Relaxed structures: TiN

Shear strain was applied to TiN between [001] and [110]. The strain is the decrease of the right angle between them, in hundredths of a radian. Only the atoms relaxed in the strained cells.

TiN (Fm-3m), +1.5% shear strain between [001] and [110], relaxed in PBE:
{"group": "C2/m", "cell": {"a": 5.165, "b": 3.003, "c": 3.003, "beta": 124.69}, "sites": [["N", "2d", 0, 0.5, 0.5], ["Ti", "2a", 0, 0, 0]]}

TiN (Fm-3m), +3% shear strain between [001] and [110], relaxed in PBE:
{"group": "C2/m", "cell": {"a": 5.128, "b": 3.003, "c": 3.003, "beta": 124.11}, "sites": [["N", "2d", 0, 0.5, 0.5], ["Ti", "2a", 0, 0, 0]]}

TiN (Fm-3m), +4.5% shear strain between [001] and [110], relaxed in PBE:
{"group": "C2/m", "cell": {"a": 5.091, "b": 3.003, "c": 3.004, "beta": 123.54}, "sites": [["N", "2d", 0, 0.5, 0.5], ["Ti", "2a", 0, 0, 0]]}
